Hexagonal MnFeP from first principles

This crystal was built from MnFeAs (P-62m) by replacing As by P.

r2SCAN: meta-GGA DFT (VASP), gave the structure
PBEsol: plane-wave DFT (VASP), relaxed for itself
PET-OMat-S: machine-learned potential, relaxed for itself
AM05: plane-wave DFT (Quantum ESPRESSO), at the r2SCAN geometry

Computing times, on virtual CPUs of a shared Intel Xeon server
Method | k-points | One run
r2SCAN (VASP) | 6×6×9 | not given
r2SCAN (GPAW) | 6×6×9 | 3.2 min on 8 CPUs
PBEsol (VASP) | 6×6×9 | not given
AM05 (Quantum ESPRESSO) | 6×6×9 | not given
SCAN (VASP) | 6×6×9 | not given
PET-OMat-S | n/a | under 1 s on 1 CPU
One run is the wall time to compute the 9-atom cell from scratch, at fixed geometry with those k-points, plus any analysis of its bands, orbitals and charges, which differs between methods.

r2SCAN tends to overstate a metal's moments. The formation energy's elemental references include antiferromagnetic fcc Mn and orthorhombic P. The density of states is a broadened average over interpolated bands, and can be 20% or more from the value at the Fermi level itself. The spins were started parallel, and another order may lie lower.

{"space_group": "P-62m (No. 189)", "abc_angstrom": [6.106, 6.106, 3.21], "angles": [90, 90, 120], "sites": [["Mn", "3g", 0, 0.5984, 0.5], ["Fe", "3f", 0, 0.2582, 0], ["P", "2c", 0.3333, 0.6667, 0], ["P", "1b", 0, 0, 0.5]]}

Property | r2SCAN | PBEsol | PET-OMat-S | AM05
Formation energy (eV/atom) | −0.545 | −0.629 | −0.595 | n/a
Spin moment per atom (μB) | 1.51 | 1.34 | n/a | 1.40
Volume per atom (Å³) | 11.52 | 11.10 | 11.31 | n/a
Bulk modulus (GPa) | n/a | n/a | 181 | n/a
Density of states at E_F (states/eV per atom) | 0.30 | 0.66 | n/a | 0.68

It has no band gap in r2SCAN, and the states at the Fermi level are mainly Fe d and Mn d.

At 0 K, PET-OMat-S finds no imaginary vibration in a supercell of 18 atoms.